Relaxed structures: AgCdHgBSe4

A uniaxial stress strained AgCdHgBSe4 along [100]. Positive strain is tensile. Indices refer to the conventional cell of the ordered crystal (I-4). The atoms and the rest of the lattice relaxed, so that the only stress is the imposed one.

AgCdHgBSe4 (I-4), relaxed in HSE06 (VASP):
{"group": "I-4", "cell": {"a": 5.774, "c": 11.514}, "sites": [["Ag", "2a", 0, 0, 0], ["B", "2c", 0, 0.5, 0.25], ["Cd", "2b", 0, 0, 0.5], ["Hg", "2d", 0, 0.5, 0.75], ["Se", "8g", 0.2015, 0.2948, 0.1419]]}

AgCdHgBSe4 (I-4), relaxed in PBEsol (VASP):
{"group": "I-4", "cell": {"a": 5.757, "c": 11.3}, "sites": [["Ag", "2a", 0, 0, 0], ["B", "2c", 0, 0.5, 0.25], ["Cd", "2b", 0, 0, 0.5], ["Hg", "2d", 0, 0.5, 0.75], ["Se", "8g", 0.1998, 0.2922, 0.14]]}

AgCdHgBSe4 (I-4), +1% uniaxial strain along [100], relaxed in HSE06 (VASP):
{"group": "C2", "cell": {"a": 8.191, "b": 11.469, "c": 5.753, "beta": 134.6}, "sites": [["Ag", "2a", 0, 0.9988, 0], ["B", "2b", 0, 0.2499, 0.5], ["Cd", "2a", 0, 0.501, 0], ["Hg", "2b", 0, 0.7503, 0.5], ["Se", "4c", 0.201, 0.1418, 0.9067], ["Se", "4c", 0.2044, 0.3582, 0.5026]]}

AgCdHgBSe4 (I-4), +1% uniaxial strain along [100], relaxed in PBEsol (VASP):
{"group": "C2", "cell": {"a": 8.167, "b": 11.251, "c": 5.735, "beta": 134.61}, "sites": [["Ag", "2a", 0, 0.0014, 0], ["B", "2b", 0, 0.7501, 0.5], ["Cd", "2a", 0, 0.4988, 0], ["Hg", "2b", 0, 0.2497, 0.5], ["Se", "4c", 0.1992, 0.8601, 0.4908], ["Se", "4c", 0.2069, 0.6399, 0.907]]}

AgCdHgBSe4 (I-4), +1% uniaxial strain along [100], relaxed in r2SCAN (VASP):
{"group": "C2", "cell": {"a": 8.235, "b": 11.359, "c": 5.784, "beta": 134.61}, "sites": [["Ag", "2a", 0, 0.9986, 0], ["B", "2b", 0, 0.2499, 0.5], ["Cd", "2a", 0, 0.5011, 0], ["Hg", "2b", 0, 0.7503, 0.5], ["Se", "4c", 0.1998, 0.1407, 0.9058], ["Se", "4c", 0.2046, 0.3593, 0.504]]}

AgCdHgBSe4 (I-4), +2% uniaxial strain along [100], relaxed in HSE06 (VASP):
{"group": "C2", "cell": {"a": 8.218, "b": 11.423, "c": 5.732, "beta": 134.21}, "sites": [["Ag", "2a", 0, 0.9976, 0], ["B", "2b", 0, 0.2499, 0.5], ["Cd", "2a", 0, 0.5019, 0], ["Hg", "2b", 0, 0.7506, 0.5], ["Se", "4c", 0.2006, 0.1417, 0.9067], ["Se", "4c", 0.2035, 0.3583, 0.5015]]}

AgCdHgBSe4 (I-4), +2% uniaxial strain along [100], relaxed in PBEsol (VASP):
{"group": "C2", "cell": {"a": 8.193, "b": 11.202, "c": 5.714, "beta": 134.22}, "sites": [["Ag", "2a", 0, 0.9972, 0], ["B", "2b", 0, 0.2499, 0.5], ["Cd", "2a", 0, 0.5024, 0], ["Hg", "2b", 0, 0.7506, 0.5], ["Se", "4c", 0.1986, 0.1398, 0.9076], ["Se", "4c", 0.2059, 0.3602, 0.5055]]}

AgCdHgBSe4 (I-4), +2% uniaxial strain along [100], relaxed in r2SCAN (VASP):
{"group": "C2", "cell": {"a": 8.262, "b": 11.309, "c": 5.763, "beta": 134.22}, "sites": [["Ag", "2a", 0, 0.9972, 0], ["B", "2b", 0, 0.2498, 0.5], ["Cd", "2a", 0, 0.5023, 0], ["Hg", "2b", 0, 0.7507, 0.5], ["Se", "4c", 0.1992, 0.1406, 0.9058], ["Se", "4c", 0.2037, 0.3594, 0.5028]]}

AgCdHgBSe4 (I-4), +3% uniaxial strain along [100], relaxed in HSE06 (VASP):
{"group": "C2", "cell": {"a": 8.245, "b": 11.377, "c": 5.712, "beta": 133.83}, "sites": [["Ag", "2a", 0, 0.9964, 0], ["B", "2b", 0, 0.2498, 0.5], ["Cd", "2a", 0, 0.5029, 0], ["Hg", "2b", 0, 0.7508, 0.5], ["Se", "4c", 0.2001, 0.1416, 0.9066], ["Se", "4c", 0.2027, 0.3584, 0.5005]]}

AgCdHgBSe4 (I-4), +3% uniaxial strain along [100], relaxed in PBEsol (VASP):
{"group": "C2", "cell": {"a": 8.22, "b": 11.15, "c": 5.694, "beta": 133.84}, "sites": [["Ag", "2a", 0, 0.9956, 0], ["B", "2b", 0, 0.2498, 0.5], ["Cd", "2a", 0, 0.5037, 0], ["Hg", "2b", 0, 0.7509, 0.5], ["Se", "4c", 0.198, 0.1396, 0.9076], ["Se", "4c", 0.2049, 0.3604, 0.5041]]}

AgCdHgBSe4 (I-4), +3% uniaxial strain along [100], relaxed in r2SCAN (VASP):
{"group": "C2", "cell": {"a": 8.29, "b": 11.259, "c": 5.744, "beta": 133.84}, "sites": [["Ag", "2a", 0, 0.9957, 0], ["B", "2b", 0, 0.2497, 0.5], ["Cd", "2a", 0, 0.5035, 0], ["Hg", "2b", 0, 0.7511, 0.5], ["Se", "4c", 0.1986, 0.1404, 0.9057], ["Se", "4c", 0.2027, 0.3596, 0.5015]]}

AgCdHgBSe4 (I-4), +3% uniaxial strain along [100], other dimensions held, relaxed in HSE06 (VASP):
{"group": "C2", "cell": {"a": 8.29, "b": 11.514, "c": 5.774, "beta": 134.15}, "sites": [["Ag", "2a", 0, 0.0023, 0], ["B", "2b", 0, 0.7501, 0.5], ["Cd", "2a", 0, 0.4982, 0], ["Hg", "2b", 0, 0.2495, 0.5], ["Se", "4c", 0.2005, 0.858, 0.4953], ["Se", "4c", 0.2027, 0.642, 0.9045]]}

AgCdHgBSe4 (I-4), +3% uniaxial strain along [100], other dimensions held, relaxed in PBEsol (VASP):
{"group": "C2", "cell": {"a": 8.264, "b": 11.3, "c": 5.757, "beta": 134.15}, "sites": [["Ag", "2a", 0, 0.0028, 0], ["B", "2b", 0, 0.7501, 0.5], ["Cd", "2a", 0, 0.4977, 0], ["Hg", "2b", 0, 0.2495, 0.5], ["Se", "4c", 0.1982, 0.86, 0.4899], ["Se", "4c", 0.2053, 0.64, 0.9052]]}

AgCdHgBSe4 (I-4), +3% uniaxial strain along [100], other dimensions held, relaxed in r2SCAN (VASP):
{"group": "C2", "cell": {"a": 8.333, "b": 11.409, "c": 5.805, "beta": 134.15}, "sites": [["Ag", "2a", 0, 0.0028, 0], ["B", "2b", 0, 0.7501, 0.5], ["Cd", "2a", 0, 0.4977, 0], ["Hg", "2b", 0, 0.2494, 0.5], ["Se", "4c", 0.1989, 0.8592, 0.4931], ["Se", "4c", 0.2029, 0.6408, 0.9034]]}
